Computed properties of TaW3O8 (Pmmm)

This crystal was derived from TaNb3O8 (Pmmm; itself made from NbO2 by substitution) by replacing Nb by W.

How was it computed?
The geometry is from PBE (VASP, 520 eV cutoff) under symmetry constraints.

Computing times, on virtual CPUs of a shared server
Method | k-points | One run
PBE (VASP) | 11×5×5 | 1.9 min on 4 CPUs
TPSS (VASP) | 11×5×5 | 3.5 min on 6 CPUs
One run is the wall time to compute the 12-atom cell from scratch, at fixed geometry with those k-points, plus any analysis of its bands, orbitals and charges, which differs between methods.

The density of states is a broadened average over interpolated bands, and can be 20% or more from the value at the Fermi level itself.

What does the calculation predict?
Property | PBE
Formation energy (eV/atom) | −2.014
Volume per atom (Å³) | 11.50
Density of states within 0.4 eV of E_F (states/eV per atom) | 0.40

It has no band gap in PBE, and the states at the Fermi level are mainly W d. The machine-learned potential PET-OMat-S has no result, as it relaxes the crystal to another structure.

Where are the atoms?
The crystal is orthorhombic (Pmmm). Its primitive cell in POSCAR format:
TaW3O8
1.0
0 2.7514 0
7.0879 0 0
0 0 -7.0735
O W Ta
8 3 1
Direct
0 0 0.2812
0.5 0.2845 0.5
0 0 0.7188
0.5 0.7155 0.5
0 0.5 0.7813
0.5 0.7828 0
0 0.5 0.2187
0.5 0.2172 0
0 0 0
0.5 0.5 0
0 0.5 0.5
0.5 0 0.5